Crystal record: Sn3Ge2Si9 (R3m)

The starting structure is that of Si (Fd-3m), with 3/14 of the Si replaced by Sn and 1/7 of the Si replaced by Ge in one ordered arrangement.

How was it computed?
The geometry is from PBE (VASP, 520 eV cutoff) under symmetry constraints. Values from the machine-learned potential PET-OMat-S follow a separate relaxation.

Computing times, on virtual CPUs of a shared server
Method | k-points | One run
PBE (VASP) | 8×8×8 | 3.4 min on 8 CPUs
r2SCAN (VASP) | 8×8×8 | 12 min on 6 CPUs
PET-OMat-S | n/a | under 1 s on 1 CPU
One run is the wall time to compute the 14-atom cell from scratch, at fixed geometry with those k-points, plus any analysis of its bands, orbitals and charges, which differs between methods.

A machine-learned potential finds that this structure, once disturbed, distorts and gains at least 27 meV per atom. The density of states is a broadened average over interpolated bands, and can be 20% or more from the value at the Fermi level itself.

Where are the atoms?
The crystal is trigonal (R3m). Its primitive cell in POSCAR format:
Sn3Ge2Si9
1.0
-4.0388 0 0
2.0194 -3.4977 0
2.0194 1.1659 23.5262
Si Ge Sn
9 2 3
Direct
0.9427 0.9713 0.914
0.2962 0.6481 0.9443
0.5062 0.2531 0.7593
0.6284 0.8142 0.4426
0.208 0.104 0.312
0.5613 0.7807 0.342
0.7874 0.3937 0.1811
0.1408 0.0704 0.2112
0.7204 0.3602 0.0806
0.9832 0.4916 0.4748
0.3652 0.6826 0.0478
0.8681 0.9341 0.8022
0.059 0.5295 0.5885
0.4331 0.2165 0.6496

What is known of its stability?
At 0 K, PET-OMat-S finds it unstable against strain. In PBE it is unstable against its elements.

What does the calculation predict?
Formation energy (eV/atom): PBE gives 0.131, PET-OMat-S gives 0.122
Volume per atom (Å³): PBE gives 23.74, PET-OMat-S gives 23.71
Density of states within 0.4 eV of E_F (states/eV per atom): PBE gives 0.14

It has no band gap in PBE.